Relaxed structures: MoPBr

One point defect at a time was put into a sheet of MoPBr: P vacancy; P-on-Br antisite. The perfect cell has 36 atoms. Its lattice was held, and the atoms relaxed.

A sheet of MoPBr, relaxed in PBE:
36
Lattice="9.7798 5.6464 0 -9.7798 5.6464 0 0 0 16.3913" pbc="T T F"
P -1.63 0.941 6.477
P 1.63 0.941 6.477
P -6.52 3.764 6.477
P -3.26 3.764 6.477
P 0 3.764 6.477
P 3.26 3.764 6.477
P 6.52 3.764 6.477
P -4.89 6.587 6.477
P -1.63 6.587 6.477
P 1.63 6.587 6.477
P 4.89 6.587 6.477
P 0 9.411 6.477
Mo 0 0 8.07
Mo -4.89 2.823 8.07
Mo -1.63 2.823 8.07
Mo 1.63 2.823 8.07
Mo 4.89 2.823 8.07
Mo -6.52 5.646 8.07
Mo -3.26 5.646 8.07
Mo 0 5.646 8.07
Mo 3.26 5.646 8.07
Mo 6.52 5.646 8.07
Mo -1.63 8.47 8.07
Mo 1.63 8.47 8.07
Br -1.63 0.941 9.897
Br 1.63 0.941 9.897
Br -6.52 3.764 9.897
Br -3.26 3.764 9.897
Br 0 3.764 9.897
Br 3.26 3.764 9.897
Br 6.52 3.764 9.897
Br -4.89 6.587 9.897
Br -1.63 6.587 9.897
Br 1.63 6.587 9.897
Br 4.89 6.587 9.897
Br 0 9.411 9.897

A neutral P vacancy in a sheet of MoPBr, 36-atom cell, relaxed in PBE:
35
Lattice="9.7798 5.6464 0 -9.7798 5.6464 0 0 0 16.3913" pbc="T T F"
P -1.63 6.587 6.445
P 4.89 6.587 6.445
P -1.665 0.963 6.514
P -3.217 3.739 6.473
P 6.477 3.739 6.473
P -0.036 3.784 6.514
P 3.296 3.784 6.514
P -4.855 6.609 6.514
P 1.63 6.637 6.473
P 0.001 9.369 6.514
P 3.259 9.369 6.514
Mo 1.63 2.982 8.009
Mo -6.382 5.567 8.009
Mo 9.642 5.567 8.009
Mo -4.866 2.83 8.057
Mo -1.61 2.812 8.116
Mo 4.87 2.812 8.116
Mo -3.254 5.622 8.057
Mo 6.514 5.622 8.057
Mo 0.018 5.664 8.057
Mo 3.242 5.664 8.057
Mo -1.654 8.477 8.057
Mo 1.63 8.493 8.116
Br 1.63 0.941 9.503
Br -3.235 3.75 9.918
Br 6.495 3.75 9.918
Br -1.63 6.587 9.862
Br 1.63 6.616 9.918
Br 4.89 6.587 9.862
Br -6.512 3.777 9.963
Br 0.015 3.765 9.963
Br 3.245 3.765 9.963
Br -4.897 6.574 9.963
Br 8.157 6.574 9.963
Br -0.008 9.423 9.963

A neutral P-on-Br antisite in a sheet of MoPBr, 36-atom cell, relaxed in PBE:
36
Lattice="9.7798 5.6464 0 -9.7798 5.6464 0 0 0 16.3913" pbc="T T F"
P 1.63 0.941 6.446
P -1.706 0.992 6.505
P -3.296 3.785 6.506
P -0.082 3.805 6.505
P 3.342 3.805 6.505
P 6.556 3.785 6.506
P 1.63 6.546 6.506
P -4.813 6.638 6.505
P -1.63 6.587 6.503
P 4.89 6.587 6.503
P 0.006 9.319 6.505
P 3.254 9.319 6.505
Mo 0.004 0.003 7.999
Mo 1.63 2.818 7.999
Mo -6.524 5.649 7.999
Mo -1.658 2.839 8.053
Mo 4.918 2.839 8.053
Mo -0.016 5.642 8.11
Mo 3.276 5.642 8.11
Mo -3.256 5.662 8.11
Mo 6.516 5.662 8.11
Mo 1.63 8.437 8.053
Mo -1.619 8.458 8.11
Mo 4.879 8.458 8.11
P 1.63 0.941 9.517
Br -1.581 0.929 9.893
Br 0.035 3.728 9.893
Br 3.225 3.728 9.893
Br -6.534 3.813 9.893
Br -3.251 3.759 9.919
Br 6.511 3.759 9.919
Br -4.939 6.576 9.893
Br -1.63 6.587 9.942
Br 1.63 6.598 9.919
Br 4.89 6.587 9.942
Br 0.014 9.459 9.893
